Hexagonal RbBeP from first principles

This crystal was modelled from RbBeAs (P-6m2) by replacing As by P.

How was it computed?
The geometry is from r2SCAN (VASP, 450 eV cutoff) under symmetry constraints. Values from the hybrid HSE06 (VASP) and PBEsol (VASP) follow a separate relaxation.

Computing times, on virtual CPUs of a shared Intel Xeon server
Method | k-points | One run
r2SCAN (VASP) | 8×8×5 | not given
PBEsol (VASP) | 8×8×5 | not given
mTASK (VASP) | 8×8×5 | not given
SCAN (GPAW) | 8×8×5 | 50 s on 2 CPUs
DD-RSH-CAM (VASP) | 5×5×3 | not given
HSE06 (VASP) | 4×4×3 | not given
One run is the wall time to compute the 3-atom cell from scratch, at fixed geometry with those k-points, plus any analysis of its bands, orbitals and charges, which differs between methods. One run of DD-RSH-CAM (VASP) leaves out the run for its permittivity. Semilocal runs correct the energies, forces and stresses of HSE06 (VASP) for a coarse k-mesh, and a single run's time leaves them out.

The formation energy's elemental references include orthorhombic P. For the thermal conductivity, force constants were fitted to randomly displaced supercells, with k-meshes of their own, for the phonons' Boltzmann equation with three-phonon, four-phonon and isotope scattering. The crystal is perfect, ordered and at its 0 K volume, and conduction and scattering by electrons are left out. With r2SCAN or PBEsol, half of about 90 measured crystals came within a fifth and nine in ten within a factor of 2, not counting the softest and most anharmonic, for which no value is given. Where no program gave Born charges under r2SCAN, PBEsol's were used, which in eleven tests changed a value by up to 4%. A learned potential lacks long-range dipole forces, and is typically 10 to 25% from DFT. The HSE06 k-mesh is coarse, which can put its gap about 0.05 eV off.

Where are the atoms?
The crystal is hexagonal, P-6m2 (No. 187), with a = 3.758 Å, c = 5.494 Å. Its sites are Be 1d (1/3, 2/3, 1/2); P 1f (2/3, 1/3, 1/2); Rb 1a (0, 0, 0).

What does the calculation predict?
Method | Band gap (eV) | Formation energy (eV/atom) | Volume per atom (Å³) | Mean lattice thermal conductivity at 300 K (W/(m K))
r2SCAN | 1.31 | −0.502 | 22.40 | 13.71
HSE06 | 1.69 | −0.426 | 22.30 | n/a
PBEsol | 0.91 | −0.375 | 21.83 | n/a

In r2SCAN the gap is indirect; the valence edge is mainly P p and Be p; the conduction edge is mainly Rb s and Rb d. mTASK in the program VASP disagrees on the band gap, giving 2.45 eV.

What is known of its stability?
At 0 K, r2SCAN finds no imaginary vibration at the zone centre.